Orthorhombic InLi3O2 from first principles

This crystal was built from InCu3O2 (Cmce; itself made from Cu2O by substitution) by replacing Cu by Li.

PBEsol: plane-wave DFT (VASP), gave the structure
SevenNet-0: machine-learned potential, relaxed for itself

Computing times, on virtual CPUs of a shared server
Method | k-points | One run
PBEsol (VASP) | 7×7×4 | 2.5 min on 1 CPU
SevenNet-0 | n/a | under 1 s on 1 CPU
One run is the wall time to compute the 12-atom cell from scratch, at fixed geometry with those k-points, plus any analysis of its bands, orbitals and charges, which differs between methods.

The cell's proportions changed by 72% as it relaxed. A machine-learned potential finds that this structure, once disturbed, distorts and gains at least 178 meV per atom. The density of states is a broadened average over interpolated bands, and can be 20% or more from the value at the Fermi level itself. PBEsol: This metal's phonons change too much with the k-mesh or smearing to give.

Formation energy (eV/atom): PBEsol gives −1.258, SevenNet-0 gives −1.306
Volume per atom (Å³): PBEsol gives 12.94, SevenNet-0 gives 13.57
Density of states within 0.4 eV of E_F (states/eV per atom): PBEsol gives 0.35

It has no band gap in PBEsol.

At 0 K, PBEsol finds it unstable, with imaginary vibration at the zone centre (down to 286i cm⁻¹).

The crystal is orthorhombic (Cmce). Its primitive cell in fractional coordinates:
a, b, c = 4.945, 4.945, 6.42 Å; α, β, γ = 90°, 90°, 81.4°
O 0.2756 0.7244 0.2253
O 0.7244 0.2756 0.7747
O 0.2244 0.7756 0.7253
O 0.7756 0.2244 0.2747
Li 0.5 0.5 0
Li 0.5087 0.9913 0.25
Li 0.0087 0.4913 0.25
Li 0 0 0.5
Li 0.4913 0.0087 0.75
Li 0.9913 0.5087 0.75
In 0 0 0
In 0.5 0.5 0.5